Relaxed structures: EuCoO3

Films of EuCoO3 were cut with (001) or (100) faces. Each has the bulk's composition, and bare surfaces. The in-plane lattice was held at the bulk's, and all atoms relaxed.

EuCoO3 (Pnma), spin-polarized, relaxed in PBEsol:
{"group": "Pnma", "cell": {"a": 5.288, "b": 7.447, "c": 5.247}, "sites": [["Co", "4a", 0, 0, 0], ["Eu", "4c", 0.0464, 0.75, 0.4913], ["O", "4c", 0.0101, 0.25, 0.0752], ["O", "8d", 0.2058, 0.0382, 0.7052]]}

EuCoO3 (Pnma), spin-polarized, relaxed in r2SCAN (doubtful):
{"group": "Pnma", "cell": {"a": 5.395, "b": 7.575, "c": 5.306}, "sites": [["Co", "4a", 0, 0, 0], ["Eu", "4c", 0.0382, 0.75, 0.494], ["O", "4c", 0.0126, 0.25, 0.0662], ["O", "8d", 0.2027, 0.0343, 0.7094]]}

The (001) surface of EuCoO3 (Pnma), 10.5 Å film, spin-polarized, relaxed in PBEsol:
40
Lattice="5.2883 0 0 0 7.4472 0 0 0 23.0237" pbc="T T F"
O 1.617 3.788 6.603
O 1.617 7.383 6.603
O 5.195 1.862 7.331
Eu 2.692 5.585 7.498
Co 0.111 0.03 7.595
Eu 2.45 1.862 7.565
Co 0.111 3.694 7.595
O 5.173 5.585 7.686
O 3.709 0.171 8.599
O 3.709 3.552 8.599
O 1.104 0.251 9.233
O 1.104 3.473 9.233
O 2.542 5.585 9.778
Eu 0.166 5.585 10.148
Eu 5.043 1.862 10.163
Co 2.656 3.739 10.207
Co 2.656 7.432 10.207
O 2.75 1.862 10.583
O 4.238 4.013 11.258
O 4.238 7.158 11.258
O 1.594 4.013 11.766
O 1.594 7.158 11.766
O 0.106 1.862 12.441
Co 0.012 3.739 12.816
Co 0.012 7.432 12.816
Eu 2.399 1.862 12.861
Eu 2.81 5.585 12.876
O 5.186 5.585 13.246
O 3.749 0.251 13.791
O 3.749 3.473 13.791
O 1.065 0.171 14.425
O 1.065 3.552 14.425
O 2.529 5.585 15.338
Co 2.755 0.03 15.429
Co 2.755 3.694 15.429
Eu 5.094 1.862 15.459
Eu 0.048 5.585 15.526
O 2.551 1.862 15.693
O 4.261 3.788 16.421
O 4.261 7.383 16.421

The (001) surface of EuCoO3 (Pnma), 10.5 Å film, spin-polarized, relaxed in r2SCAN:
40
Lattice="5.3951 0 0 0 7.5756 0 0 0 23.0237" pbc="T T F"
O 1.625 3.863 6.595
O 1.625 7.5 6.595
O 5.309 1.894 7.258
Co 0.088 0.039 7.535
Eu 2.5 1.894 7.534
Co 0.088 3.749 7.535
Eu 2.718 5.682 7.521
O 5.279 5.682 7.718
O 3.813 0.162 8.492
O 3.813 3.626 8.492
O 1.142 0.232 9.212
O 1.142 3.556 9.212
O 2.592 5.682 9.838
Eu 0.148 5.682 10.125
Eu 5.201 1.894 10.163
Co 2.712 3.798 10.195
Co 2.712 7.566 10.195
O 2.818 1.894 10.517
O 4.314 4.025 11.2
O 4.314 7.339 11.2
O 1.616 4.025 11.824
O 1.616 7.339 11.824
O 0.12 1.894 12.506
Co 0.014 3.798 12.829
Co 0.014 7.566 12.829
Eu 2.504 1.894 12.861
Eu 2.845 5.682 12.899
O 5.29 5.682 13.186
O 3.84 0.232 13.812
O 3.84 3.556 13.812
O 1.115 0.162 14.531
O 1.115 3.626 14.531
O 2.582 5.682 15.306
Co 2.786 0.039 15.488
Eu 5.198 1.894 15.49
Co 2.786 3.749 15.488
Eu 0.02 5.682 15.503
O 2.611 1.894 15.765
O 4.322 3.863 16.429
O 4.322 7.5 16.429

The (100) surface of EuCoO3 (Pnma), 10.6 Å film, spin-polarized, relaxed in PBEsol (doubtful):
40
Lattice="7.4472 0 0 0 5.247 0 0 0 23.1118" pbc="T T F"
O 0.109 4.188 6.623
O 3.614 4.188 6.623
O 1.862 2.251 7.358
O 5.585 2.714 7.53
Eu 5.585 5.105 7.471
Co 0.086 2.7 7.582
Co 3.638 2.7 7.582
Eu 1.862 5.187 7.753
O 3.922 1.081 8.59
O 7.249 1.081 8.59
O 0.295 3.724 9.227
O 3.428 3.724 9.227
Eu 5.585 2.538 9.902
O 1.862 0.455 10.13
O 5.585 4.882 10.106
Co 0.045 0.018 10.23
Co 3.678 0.018 10.23
Eu 1.862 2.696 10.582
O 4.01 1.61 11.299
O 7.16 1.61 11.299
O 0.287 4.234 11.812
O 3.437 4.234 11.812
Eu 5.585 0.072 12.53
Co 3.769 2.642 12.881
Co 7.402 2.642 12.881
O 1.862 2.258 13.006
O 5.585 3.078 12.981
Eu 1.862 5.162 13.21
O 4.019 1.101 13.884
O 7.152 1.101 13.884
O 0.198 3.704 14.522
O 3.525 3.704 14.522
Eu 5.585 2.563 15.359
Co 3.81 0.077 15.53
Co 7.361 0.077 15.53
O 1.862 0.09 15.581
Eu 1.862 2.482 15.64
O 5.585 4.874 15.754
O 3.833 1.564 16.489
O 7.338 1.564 16.489

The (100) surface of EuCoO3 (Pnma), 10.6 Å film, spin-polarized, relaxed in r2SCAN (doubtful):
40
Lattice="7.5756 0 0 0 5.3059 0 0 0 23.1118" pbc="T T F"
O 0.105 4.22 6.476
O 3.683 4.22 6.476
O 1.894 2.276 7.147
Co 0.094 2.764 7.427
Co 3.694 2.764 7.427
Eu 5.682 5.19 7.399
O 5.682 2.893 7.562
Eu 1.894 5.289 7.67
O 3.938 1.158 8.328
O 7.426 1.158 8.328
O 0.326 3.746 9.152
O 3.462 3.746 9.152
Eu 5.682 2.59 9.908
O 5.682 4.98 10.022
O 1.894 0.391 10.09
Co 0.032 5.295 10.151
Co 3.756 5.295 10.151
Eu 1.894 2.69 10.561
O 4.055 1.503 11.212
O 7.308 1.503 11.212
O 0.267 4.156 11.9
O 3.52 4.156 11.9
Eu 5.682 0.037 12.551
Co 3.819 2.642 12.961
Co 7.544 2.642 12.961
O 5.682 3.044 13.022
O 1.894 2.327 13.09
Eu 1.894 5.243 13.204
O 4.114 1.093 13.959
O 7.249 1.093 13.959
O 0.15 3.811 14.784
O 3.638 3.811 14.784
Eu 5.682 2.636 15.442
O 1.894 0.24 15.55
Co 3.882 0.111 15.684
Co 7.482 0.111 15.684
Eu 1.894 2.537 15.713
O 5.682 4.929 15.964
O 3.893 1.567 16.636
O 7.471 1.567 16.636
